Relaxed structures: Cu2SiSe3

Films of Cu2SiSe3 with (100) faces were cut to different thicknesses. Each has the bulk's composition, and bare surfaces. Indices refer to the conventional cell of the ordered crystal (Cmc21). The in-plane lattice was held at the bulk's, and all atoms relaxed.

The (100) surface of Cu2SiSe3 (Cmc21), 5.7 Å film, relaxed in HSE06:
12
Lattice="6.4102 0 0 0 6.778 0 0 0 16.8077" pbc="T T F"
Se 2.373 2.092 6.435
Se 5.578 4.686 6.435
Cu 0.128 2.58 7.002
Cu 3.333 4.198 7.002
Se 5.305 1.033 8.404
Si 2.895 1.17 8.404
Si 6.1 5.608 8.404
Se 2.1 5.745 8.404
Cu 0.128 2.58 9.805
Cu 3.333 4.198 9.805
Se 2.373 2.092 10.373
Se 5.578 4.686 10.373

The (100) surface of Cu2SiSe3 (Cmc21), 5.7 Å film, relaxed in PBEsol:
12
Lattice="6.3583 0 0 0 6.6637 0 0 0 16.8077" pbc="T T F"
Se 2.336 2.103 6.411
Se 5.515 4.561 6.411
Cu 0.148 2.539 7.068
Cu 3.327 4.125 7.068
Se 5.274 1.034 8.404
Si 2.854 1.194 8.404
Si 6.033 5.47 8.404
Se 2.094 5.63 8.404
Cu 0.148 2.539 9.74
Cu 3.327 4.125 9.74
Se 2.336 2.103 10.397
Se 5.515 4.561 10.397

The (100) surface of Cu2SiSe3 (Cmc21), 5.7 Å film, relaxed in r2SCAN:
12
Lattice="6.3972 0 0 0 6.7182 0 0 0 16.8077" pbc="T T F"
Se 2.353 2.101 6.427
Se 5.552 4.617 6.427
Cu 0.141 2.563 7.051
Cu 3.34 4.155 7.051
Se 5.303 1.038 8.404
Si 2.884 1.178 8.404
Si 6.082 5.54 8.404
Se 2.104 5.68 8.404
Cu 0.141 2.563 9.756
Cu 3.34 4.155 9.756
Se 2.353 2.101 10.381
Se 5.552 4.617 10.381

The (100) surface of Cu2SiSe3 (Cmc21), 11.5 Å film, relaxed in HSE06:
24
Lattice="6.4102 0 0 0 6.778 0 0 0 22.5441" pbc="T T F"
Se 2.405 2.113 6.41
Se 5.61 4.665 6.41
Cu 0.188 2.6 7.066
Cu 3.393 4.178 7.066
Si 2.946 1.161 8.348
Si 6.152 5.617 8.348
Se 5.345 1.032 8.397
Se 2.14 5.746 8.397
Cu 6.366 2.291 10.243
Cu 3.161 4.487 10.243
Se 2.362 2.194 10.258
Se 5.567 4.584 10.258
Cu 3.161 1.098 12.301
Se 5.567 1.195 12.287
Se 2.362 5.583 12.287
Cu 6.366 5.68 12.301
Se 2.14 2.357 14.147
Se 5.345 4.421 14.147
Si 6.152 2.228 14.196
Si 2.946 4.55 14.196
Cu 3.393 0.789 15.478
Cu 0.188 5.989 15.478
Se 5.61 1.276 16.134
Se 2.405 5.502 16.134

The (100) surface of Cu2SiSe3 (Cmc21), 11.5 Å film, relaxed in PBEsol:
24
Lattice="6.3583 0 0 0 6.6637 0 0 0 22.5441" pbc="T T F"
Se 2.361 2.153 6.49
Se 5.54 4.511 6.49
Cu 0.255 2.614 7.351
Cu 3.434 4.05 7.351
Se 5.297 1.01 8.429
Si 2.902 1.199 8.433
Si 6.081 5.465 8.433
Se 2.118 5.653 8.429
Cu 6.322 2.225 10.196
Cu 3.143 4.438 10.196
Se 2.317 2.216 10.371
Se 5.496 4.448 10.371
Se 5.496 1.116 12.173
Se 2.317 5.547 12.173
Cu 3.143 1.106 12.348
Cu 6.322 5.557 12.348
Si 6.081 2.133 14.111
Se 2.118 2.321 14.115
Se 5.297 4.342 14.115
Si 2.902 4.531 14.111
Cu 3.434 0.718 15.193
Cu 0.255 5.946 15.193
Se 5.54 1.179 16.054
Se 2.361 5.485 16.054

The (100) surface of Cu2SiSe3 (Cmc21), 11.5 Å film, relaxed in r2SCAN:
24
Lattice="6.3972 0 0 0 6.7182 0 0 0 22.5441" pbc="T T F"
Se 2.381 2.129 6.44
Se 5.58 4.589 6.44
Cu 0.207 2.592 7.168
Cu 3.406 4.126 7.168
Se 5.343 1.036 8.418
Si 2.937 1.173 8.379
Si 6.136 5.546 8.379
Se 2.145 5.682 8.418
Cu 6.36 2.261 10.233
Cu 3.162 4.457 10.233
Se 2.344 2.199 10.303
Se 5.542 4.519 10.303
Se 5.543 1.16 12.241
Se 2.344 5.558 12.241
Cu 3.162 1.098 12.311
Cu 6.36 5.621 12.311
Se 2.145 2.323 14.126
Se 5.343 4.395 14.126
Si 6.136 2.187 14.165
Si 2.937 4.532 14.165
Cu 3.406 0.767 15.376
Cu 0.207 5.951 15.376
Se 5.58 1.23 16.104
Se 2.381 5.488 16.104

The (100) surface of Cu2SiSe3 (Cmc21), 17.2 Å film, relaxed in HSE06:
36
Lattice="6.4102 0 0 0 6.778 0 0 0 28.2806" pbc="T T F"
Se 2.413 2.112 6.367
Se 5.618 4.666 6.367
Cu 0.197 2.602 7.025
Cu 3.402 4.176 7.025
Si 2.956 1.161 8.306
Si 6.161 5.617 8.306
Se 5.354 1.033 8.355
Se 2.149 5.745 8.355
Se 2.371 2.194 10.215
Cu 6.374 2.292 10.196
Cu 3.169 4.486 10.196
Se 5.576 4.584 10.215
Cu 3.179 1.097 12.249
Cu 6.384 5.681 12.249
Se 5.589 1.204 12.253
Se 2.384 5.574 12.253
Se 2.186 2.327 14.14
Si 6.198 2.252 14.14
Si 2.993 4.526 14.14
Se 5.391 4.451 14.14
Cu 3.179 1.097 16.031
Se 5.589 1.204 16.028
Se 2.384 5.574 16.028
Cu 6.384 5.681 16.031
Se 2.371 2.194 18.066
Cu 6.374 2.292 18.084
Cu 3.169 4.486 18.084
Se 5.576 4.584 18.066
Se 5.354 1.033 19.925
Se 2.149 5.745 19.925
Si 2.956 1.161 19.975
Si 6.161 5.617 19.975
Cu 0.197 2.602 21.255
Cu 3.402 4.176 21.255
Se 2.413 2.112 21.913
Se 5.618 4.666 21.913

The (100) surface of Cu2SiSe3 (Cmc21), 17.2 Å film, relaxed in PBEsol:
36
Lattice="6.3583 0 0 0 6.6637 0 0 0 28.2806" pbc="T T F"
Se 2.36 2.152 6.474
Se 5.539 4.512 6.474
Cu 0.244 2.6 7.322
Cu 3.423 4.063 7.322
Se 5.303 1.015 8.448
Si 2.906 1.197 8.416
Si 6.085 5.467 8.416
Se 2.124 5.649 8.448
Cu 6.325 2.226 10.217
Cu 3.146 4.437 10.217
Se 2.321 2.214 10.353
Se 5.5 4.45 10.353
Se 5.538 1.145 12.231
Se 2.358 5.519 12.231
Cu 3.175 1.092 12.28
Cu 6.354 5.572 12.28
Se 2.214 2.241 14.14
Si 6.164 2.194 14.14
Se 5.393 4.422 14.14
Si 2.985 4.47 14.14
Cu 3.175 1.092 16.001
Se 5.538 1.145 16.05
Se 2.358 5.519 16.05
Cu 6.354 5.572 16.001
Se 2.321 2.214 17.928
Se 5.5 4.45 17.928
Cu 6.325 2.226 18.064
Cu 3.146 4.437 18.064
Se 5.303 1.015 19.833
Se 2.124 5.649 19.833
Si 2.906 1.197 19.865
Si 6.085 5.467 19.865
Cu 0.244 2.6 20.959
Cu 3.423 4.063 20.959
Se 2.36 2.152 21.807
Se 5.539 4.512 21.807

The (100) surface of Cu2SiSe3 (Cmc21), 17.2 Å film, relaxed in r2SCAN:
36
Lattice="6.3972 0 0 0 6.7182 0 0 0 28.2806" pbc="T T F"
Se 2.385 2.13 6.415
Se 5.584 4.588 6.415
Cu 0.21 2.59 7.146
Cu 3.409 4.128 7.146
Se 5.349 1.036 8.402
Si 2.943 1.174 8.354
Si 6.141 5.545 8.354
Se 2.15 5.683 8.402
Cu 6.365 2.259 10.215
Cu 3.166 4.459 10.215
Se 2.349 2.201 10.278
Se 5.548 4.517 10.278
Se 5.57 1.172 12.244
Se 2.371 5.547 12.244
Cu 3.183 1.096 12.26
Cu 6.382 5.622 12.26
Si 6.197 2.221 14.14
Se 2.209 2.277 14.14
Se 5.408 4.441 14.14
Si 2.999 4.497 14.14
Cu 3.183 1.096 16.021
Se 5.57 1.172 16.036
Se 2.371 5.547 16.036
Cu 6.382 5.622 16.021
Se 2.349 2.201 18.002
Se 5.548 4.517 18.002
Cu 6.365 2.259 18.066
Cu 3.166 4.459 18.066
Se 5.349 1.036 19.879
Si 2.943 1.174 19.926
Si 6.141 5.545 19.926
Se 2.15 5.683 19.879
Cu 0.21 2.59 21.135
Cu 3.409 4.128 21.135
Se 2.385 2.13 21.865
Se 5.584 4.588 21.865
